Relaxed structures: AlGeO3

Films of AlGeO3 with (10-10) faces were cut to different thicknesses. Each has the bulk's composition, and bare surfaces. Indices refer to the conventional cell of the ordered crystal (P-31m). The in-plane lattice was held at the bulk's, and all atoms relaxed.

The (10-10) surface of AlGeO3 (P-31m), 4.2 Å film, relaxed in HSE06:
10
Lattice="4.817 0 0 0 5.7933 0 0 0 15.898" pbc="T T F"
O 1.269 1.192 6.466
O 3.548 4.602 6.466
Al 0 0 6.718
O 3.811 0.953 7.949
Ge 2.123 1.699 7.949
Ge 2.694 4.094 7.949
O 1.006 4.84 7.949
Al 0 0 9.18
O 1.269 1.192 9.432
O 3.548 4.602 9.432

The (10-10) surface of AlGeO3 (P-31m), 4.2 Å film, relaxed in PBEsol:
10
Lattice="4.8386 0 0 0 5.7835 0 0 0 15.898" pbc="T T F"
O 1.283 1.191 6.443
O 3.556 4.593 6.443
Al 0 0 6.71
O 3.841 0.967 7.949
Ge 2.125 1.691 7.949
Ge 2.713 4.092 7.949
O 0.997 4.817 7.949
Al 0 0 9.188
O 1.283 1.191 9.455
O 3.556 4.593 9.455

The (10-10) surface of AlGeO3 (P-31m), 4.2 Å film, relaxed in r2SCAN:
10
Lattice="4.8214 0 0 0 5.7848 0 0 0 15.898" pbc="T T F"
O 1.28 1.186 6.46
O 3.541 4.599 6.46
Al 0 0 6.714
O 3.825 0.961 7.949
Ge 2.129 1.698 7.949
Ge 2.692 4.087 7.949
O 0.996 4.824 7.949
Al 0 0 9.184
O 1.28 1.186 9.438
O 3.541 4.599 9.438

The (10-10) surface of AlGeO3 (P-31m), 8.4 Å film, relaxed in HSE06:
20
Lattice="4.817 0 0 0 5.7933 0 0 0 20.0879" pbc="T T F"
O 1.357 1.092 6.463
O 3.46 4.701 6.463
Al 0 0 6.799
Ge 2.268 1.684 7.856
Ge 2.549 4.11 7.856
O 3.953 1.045 7.967
O 0.864 4.749 7.967
Al 0 0 9.426
O 1.534 1.051 9.371
O 3.283 4.742 9.371
Al 2.409 0 10.662
O 3.942 1.051 10.717
O 0.875 4.742 10.717
O 1.544 1.045 12.12
O 3.273 4.749 12.12
Ge 4.676 1.684 12.232
Ge 0.141 4.11 12.232
Al 2.409 0 13.289
O 3.766 1.092 13.625
O 1.051 4.701 13.625

The (10-10) surface of AlGeO3 (P-31m), 8.4 Å film, relaxed in PBEsol:
20
Lattice="4.8386 0 0 0 5.7835 0 0 0 20.0879" pbc="T T F"
O 1.37 1.087 6.431
O 3.469 4.697 6.431
Al 0 0 6.785
Ge 2.275 1.676 7.842
Ge 2.564 4.107 7.842
O 3.983 1.056 7.963
O 0.856 4.727 7.963
Al 0 0 9.422
O 1.538 1.057 9.375
O 3.3 4.726 9.375
Al 2.419 0 10.666
O 3.958 1.057 10.712
O 0.881 4.726 10.712
O 1.564 1.056 12.125
O 3.275 4.727 12.125
Ge 4.694 1.676 12.245
Ge 0.144 4.107 12.245
Al 2.419 0 13.303
O 3.789 1.087 13.657
O 1.049 4.697 13.657

The (10-10) surface of AlGeO3 (P-31m), 8.4 Å film, relaxed in r2SCAN:
20
Lattice="4.8214 0 0 0 5.7848 0 0 0 20.0879" pbc="T T F"
O 1.364 1.088 6.456
O 3.457 4.696 6.456
Al 0 0 6.792
Ge 2.271 1.683 7.854
Ge 2.55 4.102 7.854
O 3.962 1.048 7.966
O 0.859 4.737 7.966
Al 0 0 9.423
O 1.536 1.051 9.373
O 3.286 4.733 9.373
Al 2.411 0 10.665
O 3.947 1.051 10.715
O 0.875 4.733 10.715
O 1.552 1.048 12.121
O 3.27 4.737 12.121
Ge 4.682 1.683 12.234
Ge 0.139 4.102 12.234
Al 2.411 0 13.295
O 3.775 1.088 13.632
O 1.047 4.696 13.632

The (10-10) surface of AlGeO3 (P-31m), 12.6 Å film, relaxed in HSE06:
30
Lattice="4.817 0 0 0 5.7933 0 0 0 24.2778" pbc="T T F"
O 1.36 1.094 6.477
O 3.457 4.699 6.477
Al 0 0 6.798
Ge 2.268 1.682 7.875
Ge 2.549 4.111 7.875
O 3.956 1.043 7.971
O 0.861 4.75 7.971
Al 0 0 9.409
O 1.543 1.05 9.393
O 3.274 4.743 9.393
Al 2.409 0 10.735
O 3.978 1.041 10.711
O 0.839 4.752 10.711
O 1.654 1.037 12.139
Ge 0.001 1.689 12.139
Ge 4.816 4.104 12.139
O 3.163 4.757 12.139
Al 2.409 0 13.543
O 3.978 1.041 13.566
O 0.839 4.752 13.566
Al 0 0 14.869
O 1.543 1.05 14.885
O 3.274 4.743 14.885
O 3.956 1.043 16.307
O 0.861 4.75 16.307
Ge 2.268 1.682 16.403
Ge 2.549 4.111 16.403
Al 0 0 17.48
O 1.36 1.094 17.801
O 3.457 4.699 17.801

The (10-10) surface of AlGeO3 (P-31m), 12.6 Å film, relaxed in PBEsol:
30
Lattice="4.8386 0 0 0 5.7835 0 0 0 24.2778" pbc="T T F"
O 1.373 1.089 6.436
O 3.466 4.694 6.436
Al 0 0 6.774
Ge 2.275 1.675 7.853
Ge 2.563 4.108 7.853
O 3.986 1.054 7.956
O 0.853 4.729 7.956
Al 0 0 9.396
O 1.548 1.056 9.389
O 3.291 4.728 9.389
Al 2.419 0 10.729
O 3.991 1.047 10.697
O 0.847 4.737 10.697
O 1.671 1.042 12.139
Ge 0.001 1.684 12.139
Ge 4.838 4.099 12.139
O 3.168 4.742 12.139
Al 2.419 0 13.549
O 3.991 1.047 13.581
O 0.847 4.737 13.581
Al 0 0 14.882
O 1.548 1.056 14.889
O 3.291 4.728 14.889
O 3.986 1.054 16.321
O 0.853 4.729 16.321
Ge 2.275 1.675 16.425
Ge 2.563 4.108 16.425
Al 0 0 17.504
O 1.373 1.089 17.842
O 3.466 4.694 17.842

The (10-10) surface of AlGeO3 (P-31m), 12.6 Å film, relaxed in r2SCAN:
30
Lattice="4.8214 0 0 0 5.7848 0 0 0 24.2778" pbc="T T F"
O 1.367 1.091 6.468
O 3.455 4.694 6.468
Al 0 0 6.79
Ge 2.272 1.682 7.871
Ge 2.549 4.103 7.871
O 3.965 1.046 7.968
O 0.856 4.739 7.968
Al 0 0 9.405
O 1.545 1.05 9.393
O 3.276 4.734 9.393
Al 2.411 0 10.734
O 3.981 1.042 10.708
O 0.841 4.743 10.708
O 1.658 1.038 12.139
Ge 0.001 1.69 12.139
Ge 4.821 4.095 12.139
O 3.164 4.747 12.139
Al 2.411 0 13.544
O 3.981 1.042 13.57
O 0.841 4.743 13.57
Al 0 0 14.872
O 1.545 1.05 14.885
O 3.276 4.734 14.885
O 3.965 1.046 16.31
O 0.856 4.739 16.31
Ge 2.272 1.682 16.407
Ge 2.549 4.103 16.407
Al 0 0 17.488
O 1.367 1.091 17.81
O 3.455 4.694 17.81

The (10-10) surface of AlGeO3 (P-31m), 16.8 Å film, relaxed in HSE06:
40
Lattice="4.817 0 0 0 5.7933 0 0 0 28.4677" pbc="T T F"
O 1.36 1.093 6.485
O 3.457 4.7 6.485
Al 0 0 6.809
Ge 2.268 1.682 7.883
Ge 2.549 4.111 7.883
O 3.956 1.043 7.981
O 0.861 4.75 7.981
Al 0 0 9.421
O 1.543 1.05 9.401
O 3.274 4.744 9.401
Al 2.409 0 10.739
O 3.979 1.041 10.724
O 0.838 4.752 10.724
O 1.656 1.038 12.143
O 3.161 4.755 12.143
Ge 0 1.687 12.156
Ge 0 4.106 12.156
Al 2.409 0 13.532
O 3.987 1.04 13.588
O 0.83 4.754 13.588
Al 0 0 14.935
O 1.579 1.04 14.879
O 3.238 4.754 14.879
O 4.064 1.038 16.325
Ge 2.409 1.687 16.312
Ge 2.408 4.106 16.312
O 0.753 4.755 16.325
Al 0 0 17.728
O 1.571 1.041 17.743
O 3.246 4.752 17.743
Al 2.409 0 19.047
O 3.952 1.05 19.067
O 0.865 4.744 19.067
O 1.548 1.043 20.487
O 3.27 4.75 20.487
Ge 4.677 1.682 20.585
Ge 0.14 4.111 20.585
Al 2.409 0 21.659
O 3.769 1.093 21.982
O 1.048 4.7 21.982

The (10-10) surface of AlGeO3 (P-31m), 16.8 Å film, relaxed in PBEsol:
40
Lattice="4.8386 0 0 0 5.7835 0 0 0 28.4677" pbc="T T F"
O 1.373 1.089 6.435
O 3.466 4.695 6.435
Al 0 0 6.775
Ge 2.276 1.675 7.851
Ge 2.563 4.108 7.851
O 3.986 1.055 7.957
O 0.852 4.728 7.957
Al 0 0 9.398
O 1.548 1.055 9.387
O 3.291 4.728 9.387
Al 2.419 0 10.724
O 3.992 1.047 10.701
O 0.846 4.736 10.701
O 1.672 1.043 12.133
Ge 0 1.683 12.147
Ge 0 4.101 12.147
O 3.166 4.74 12.133
Al 2.419 0 13.529
O 4 1.045 13.594
O 0.838 4.738 13.594
Al 0 0 14.939
O 1.581 1.045 14.874
O 3.258 4.738 14.874
O 4.092 1.043 16.335
Ge 2.42 1.683 16.321
Ge 2.419 4.101 16.321
O 0.747 4.74 16.335
Al 0 0 17.744
O 1.573 1.047 17.767
O 3.266 4.736 17.767
Al 2.419 0 19.07
O 3.967 1.055 19.081
O 0.871 4.728 19.081
O 1.567 1.055 20.51
O 3.272 4.728 20.51
Ge 4.695 1.675 20.616
Ge 0.144 4.108 20.616
Al 2.419 0 21.693
O 3.792 1.089 22.033
O 1.046 4.695 22.033

The (10-10) surface of AlGeO3 (P-31m), 16.8 Å film, relaxed in r2SCAN:
40
Lattice="4.8214 0 0 0 5.7848 0 0 0 28.4677" pbc="T T F"
O 1.367 1.09 6.475
O 3.454 4.695 6.475
Al 0 0 6.798
Ge 2.272 1.682 7.877
Ge 2.549 4.103 7.877
O 3.966 1.046 7.976
O 0.856 4.738 7.976
Al 0 0 9.415
O 1.545 1.05 9.399
O 3.276 4.735 9.399
Al 2.411 0 10.737
O 3.982 1.042 10.719
O 0.84 4.743 10.719
O 1.66 1.039 12.141
O 3.162 4.746 12.141
Ge 0 1.688 12.154
Ge 0 4.097 12.154
Al 2.411 0 13.532
O 3.99 1.04 13.59
O 0.832 4.744 13.59
Al 0 0 14.936
O 1.579 1.04 14.878
O 3.242 4.744 14.878
O 4.07 1.039 16.327
Ge 2.411 1.688 16.314
Ge 2.411 4.097 16.314
O 0.751 4.746 16.327
Al 0 0 17.731
O 1.571 1.042 17.749
O 3.25 4.743 17.749
Al 2.411 0 19.053
O 3.956 1.05 19.069
O 0.865 4.735 19.069
O 1.555 1.046 20.491
O 3.266 4.738 20.491
Ge 4.683 1.682 20.59
Ge 0.138 4.103 20.59
Al 2.411 0 21.669
O 3.778 1.09 21.993
O 1.044 4.695 21.993
